Ag2MnV3O8 (R3m)

This crystal was derived from Li2MnV3O8 (R3) by replacing Li by Ag.

VASP relaxed the cell in PBE, with PBE PAW potentials (O, V_sv, Mn_pv, Ag), a 520 eV cutoff, Gaussian smearing of 0.1 eV. That geometry also served for the hybrid HSE06 (VASP).

Computing times, on virtual CPUs of a shared server
Method | k-points | One run
PBE (VASP) | 7×7×7 | 4 min on 12 CPUs
LAK (VASP) | 7×7×7 | 8 min on 16 CPUs
HSE06 (VASP) | 3×3×3 | 35 min on 16 CPUs
One run is the wall time to compute the 14-atom cell from scratch, at fixed geometry with those k-points, plus any analysis of its bands, orbitals and charges, which differs between methods.

A machine-learned potential finds that this structure, once disturbed, distorts and gains at least 14 meV per atom. The HSE06 k-mesh misses a band edge, which was reached by a step of 0.12 eV along the PBE bands. The formation energy's elemental references include antiferromagnetic fcc Mn. Bulk Ag2MnV3O8 was computed with parallel spins. At its relaxed geometry under PBE, the lower of two antiparallel starts ends about 25 meV per magnetic atom lower, so the moment, gap and stability given are not the ground state's.

Method | Band gap (eV) | Formation energy (eV/atom) | Spin moment per atom (μB) | Volume per atom (Å³)
PBE | 0.42 | −1.661 | 0.57 | 11.87
HSE06 | 1.88 | n/a | 0.57 | n/a

In PBE the valence edge is mainly V d and O p; the conduction edge is mainly V d.

At 0 K, the machine-learned potential SevenNet-0 finds it unstable, with imaginary vibration at the zone centre (down to 179i cm⁻¹).

The crystal is trigonal (R3m). Its primitive cell in POSCAR format:
Ag2MnV3O8
1.0
0 3.3425 -5.7232
2.8947 -1.6712 -5.7232
-2.8947 -1.6712 -5.7232
Ag O V Mn
2 8 3 1
Direct
0.856 0.856 0.856
0.5046 0.5046 0.5046
0.7284 0.7284 0.7284
0.7682 0.7682 0.3012
0.3012 0.7682 0.7682
0.7682 0.3012 0.7682
0.243 0.7134 0.243
0.7134 0.243 0.243
0.243 0.243 0.7134
0.2606 0.2606 0.2606
0.4929 0.0105 0.4929
0.0105 0.4929 0.4929
0.4929 0.4929 0.0105
0.1196 0.1196 0.1196